Relaxed structures: MgGeO3

In MgGeO3, one Ge atom in 8 was replaced by C or W. All runs used one cell of 40 atoms, in which the atoms and the lattice relaxed.

MgGeO3 (R-3), relaxed in r2SCAN+D3(BJ)-ATM:
{"group": "R-3", "cell": {"a": 4.933, "c": 13.709}, "sites": [["Ge", "6c", 0, 0, 0.3464], ["Mg", "6c", 0, 0, 0.1416], ["O", "18f", 0.0176, 0.6419, 0.9225]]}

C substituting for Ge in MgGeO3 (R-3), 1 in 8, relaxed in r2SCAN:
{"group": "R3", "cell": {"a": 9.883, "c": 13.863}, "sites": [["C", "3a", 0, 0, 0.4202], ["Ge", "3a", 0, 0, 0.6534], ["Ge", "9b", 0.0048, 0.5107, 0.6415], ["Ge", "9b", 0.1618, 0.3336, 0.6787], ["Mg", "3a", 0, 0, 0.1623], ["Mg", "3a", 0, 0, 0.8537], ["Mg", "9b", 0.0029, 0.5051, 0.857], ["Mg", "9b", 0.1638, 0.8295, 0.4744], ["O", "9b", 0.0089, 0.6864, 0.0706], ["O", "9b", 0.011, 0.1578, 0.7436], ["O", "9b", 0.016, 0.3415, 0.5886], ["O", "9b", 0.0201, 0.2043, 0.0738], ["O", "9b", 0.022, 0.8461, 0.5902], ["O", "9b", 0.1346, 0.0083, 0.4221], ["O", "9b", 0.166, 0.6853, 0.5866], ["O", "9b", 0.178, 0.1545, 0.2431]]}

C substituting for Ge in MgGeO3 (R-3), 1 in 8, relaxed in PBEsol:
{"group": "R3", "cell": {"a": 9.919, "c": 13.879}, "sites": [["C", "3a", 0, 0, 0.42], ["Ge", "3a", 0, 0, 0.6533], ["Ge", "9b", 0.0042, 0.5102, 0.6415], ["Ge", "9b", 0.1621, 0.3337, 0.6789], ["Mg", "3a", 0, 0, 0.1611], ["Mg", "3a", 0, 0, 0.8543], ["Mg", "9b", 0.003, 0.5055, 0.8576], ["Mg", "9b", 0.1642, 0.8301, 0.474], ["O", "9b", 0.0095, 0.6865, 0.071], ["O", "9b", 0.0112, 0.1576, 0.7441], ["O", "9b", 0.0163, 0.3413, 0.5884], ["O", "9b", 0.0205, 0.2046, 0.0742], ["O", "9b", 0.0223, 0.846, 0.5898], ["O", "9b", 0.1348, 0.0088, 0.4218], ["O", "9b", 0.1658, 0.6855, 0.5865], ["O", "9b", 0.1773, 0.1535, 0.2426]]}

C substituting for Ge in MgGeO3 (R-3), 1 in 8, relaxed in r2SCAN+D3(BJ)-ATM:
{"group": "R3", "cell": {"a": 9.862, "c": 13.82}, "sites": [["C", "3a", 0, 0, 0.4196], ["Ge", "3a", 0, 0, 0.6534], ["Ge", "9b", 0.0043, 0.5102, 0.6416], ["Ge", "9b", 0.1621, 0.3337, 0.6789], ["Mg", "3a", 0, 0, 0.1616], ["Mg", "3a", 0, 0, 0.8538], ["Mg", "9b", 0.003, 0.5053, 0.857], ["Mg", "9b", 0.1641, 0.8298, 0.4746], ["O", "9b", 0.0092, 0.6862, 0.0709], ["O", "9b", 0.011, 0.1579, 0.7438], ["O", "9b", 0.0159, 0.3413, 0.5886], ["O", "9b", 0.02, 0.204, 0.074], ["O", "9b", 0.0218, 0.846, 0.59], ["O", "9b", 0.1349, 0.0083, 0.4216], ["O", "9b", 0.1659, 0.6851, 0.5867], ["O", "9b", 0.1776, 0.1542, 0.243]]}

W substituting for Ge in MgGeO3 (R-3), 1 in 8, spin-polarized, relaxed in r2SCAN:
{"group": "R3", "cell": {"a": 9.982, "c": 13.751}, "sites": [["Ge", "3a", 0, 0, 0.6524], ["Ge", "9b", 0.0007, 0.5003, 0.3465], ["Ge", "9b", 0.0083, 0.504, 0.6537], ["Mg", "3a", 0, 0, 0.141], ["Mg", "3a", 0, 0, 0.8576], ["Mg", "9b", 0.0003, 0.4995, 0.8591], ["Mg", "9b", 0.168, 0.8316, 0.4752], ["O", "9b", 0.006, 0.1827, 0.0769], ["O", "9b", 0.0078, 0.6878, 0.0766], ["O", "9b", 0.0132, 0.1574, 0.7434], ["O", "9b", 0.0218, 0.8464, 0.5887], ["O", "9b", 0.0227, 0.3466, 0.5898], ["O", "9b", 0.1575, 0.678, 0.5888], ["O", "9b", 0.1679, 0.1505, 0.2549], ["O", "9b", 0.1687, 0.4771, 0.08], ["W", "3a", 0, 0, 0.3487]]}

W substituting for Ge in MgGeO3 (R-3), 1 in 8, spin-polarized, relaxed in PBEsol:
{"group": "R3", "cell": {"a": 10.021, "c": 13.763}, "sites": [["Ge", "3a", 0, 0, 0.6521], ["Ge", "9b", 0.0009, 0.5003, 0.3467], ["Ge", "9b", 0.0085, 0.5043, 0.6534], ["Mg", "3a", 0, 0, 0.1405], ["Mg", "3a", 0, 0, 0.8578], ["Mg", "9b", 0.0004, 0.4996, 0.8594], ["Mg", "9b", 0.1676, 0.8318, 0.4746], ["O", "9b", 0.0063, 0.1835, 0.0776], ["O", "9b", 0.0079, 0.6882, 0.0772], ["O", "9b", 0.0129, 0.1569, 0.7437], ["O", "9b", 0.022, 0.8462, 0.5883], ["O", "9b", 0.023, 0.3463, 0.5893], ["O", "9b", 0.1578, 0.6787, 0.5885], ["O", "9b", 0.1663, 0.1496, 0.2551], ["O", "9b", 0.1707, 0.4788, 0.0799], ["W", "3a", 0, 0, 0.3485]]}

W substituting for Ge in MgGeO3 (R-3), 1 in 8, spin-polarized, relaxed in r2SCAN+D3(BJ)-ATM:
{"group": "R3", "cell": {"a": 9.963, "c": 13.71}, "sites": [["Ge", "3a", 0, 0, 0.6523], ["Ge", "9b", 0.0007, 0.5003, 0.3466], ["Ge", "9b", 0.0083, 0.504, 0.6536], ["Mg", "3a", 0, 0, 0.1412], ["Mg", "3a", 0, 0, 0.8574], ["Mg", "9b", 0.0004, 0.4995, 0.859], ["Mg", "9b", 0.1679, 0.8315, 0.4753], ["O", "9b", 0.006, 0.1826, 0.0771], ["O", "9b", 0.0078, 0.6877, 0.0767], ["O", "9b", 0.0131, 0.1574, 0.7436], ["O", "9b", 0.0216, 0.8462, 0.5885], ["O", "9b", 0.0227, 0.3465, 0.5897], ["O", "9b", 0.1577, 0.678, 0.5887], ["O", "9b", 0.1679, 0.1506, 0.2547], ["O", "9b", 0.1684, 0.477, 0.08], ["W", "3a", 0, 0, 0.3489]]}
